Tetragonal MoCoCuAl2 from first principles

MoCoCuAl2 was modelled from MoRuCuAl2 (I4mm; itself made from Ru2Al3 by substitution) by replacing Ru by Co.

Structure relaxed by PBEsol in the program VASP.

Computing times, on virtual CPUs of a shared server
Method | k-points | One run
PBEsol (VASP) | 12×12×12 | 2.3 min on 1 CPU
One run is the wall time to compute the 5-atom cell from scratch, at fixed geometry with those k-points, plus any analysis of its bands, orbitals and charges, which differs between methods.

A machine-learned potential finds that this structure, once disturbed, distorts and gains at least 7 meV per atom. The density of states is a broadened average over interpolated bands, and can be 20% or more from the value at the Fermi level itself. The properties listed below are for a state with no moment on Co.

Property | PBEsol
Formation energy (eV/atom) | −0.146
Volume per atom (Å³) | 12.85
Density of states at E_F (states/eV per atom) | 0.67

It has no band gap in PBEsol, and the states at the Fermi level are mainly Mo d and Co d. The machine-learned potential SevenNet-0 has no result, as it relaxes the parent to another structure.

The crystal is tetragonal, I4mm (No. 107), with a = 2.819 Å, c = 16.166 Å. Its sites are Al 2a (0, 0, 0.9784), 2a (0, 0, 0.2174); Cu 2a (0, 0, 0.8077); Mo 2a (0, 0, 0.5989); Co 2a (0, 0, 0.3976).